Tetragonal CaPdAgSn2 from first principles

This crystal was modelled from CaPdAgSi2 (I-4m2) by replacing Si by Sn.

The geometry is from r2SCAN (VASP, 450 eV cutoff) under symmetry constraints. Single-point runs followed with the hybrid HSE06 (VASP). Values from PBEsol (VASP) and the machine-learned potential PET-OMat-S follow a separate relaxation.

Computing times, on virtual CPUs of a shared Intel Xeon server
Method | k-points | One run
r2SCAN (VASP) | 10×10×10 | not given
r2SCAN (GPAW) | 10×10×10 | 9 min on 8 CPUs
PBEsol (VASP) | 10×10×10 | not given
rMS-RPBEl (VASP) | 10×10×10 | not given
LAK (VASP) | 10×10×10 | not given
HSE06 (VASP) | 8×8×8 | not given
PET-OMat-S | n/a | under 1 s on 1 CPU
One run is the wall time to compute the 5-atom cell from scratch, at fixed geometry with those k-points, plus any analysis of its bands, orbitals and charges, which differs between methods. HSE06 (VASP) takes its exact exchange from every second k-point along each axis.

HSE06 tends to make a metal's bands too wide and its moments too large, so a GGA is often nearer to measurement. The density of states is a broadened average over interpolated bands, and can be 20% or more from the value at the Fermi level itself.

The crystal is tetragonal, I-4m2 (No. 119), with a = 4.580 Å, c = 11.280 Å. Its sites are Sn 4e (0, 0, 0.3756); Ca 2a (0, 0, 0); Pd 2c (0, 1/2, 1/4); Ag 2d (1/2, 0, 1/4).

At 0 K, PBEsol finds a vibration that is very soft or unstable.

Property | r2SCAN | HSE06 | PBEsol | PET-OMat-S
Formation energy (eV/atom) | −0.460 | n/a | −0.471 | −0.438
Volume per atom (Å³) | 23.66 | n/a | 23.06 | 24.24
Density of states at E_F (states/eV per atom) | 0.45 | 0.37 | 0.47 | n/a

It has no band gap in r2SCAN, and the states at the Fermi level are mainly Sn p and Pd d. It has none in HSE06 either. LAK in the program VASP disagrees on the formation energy, giving −0.304 eV/atom.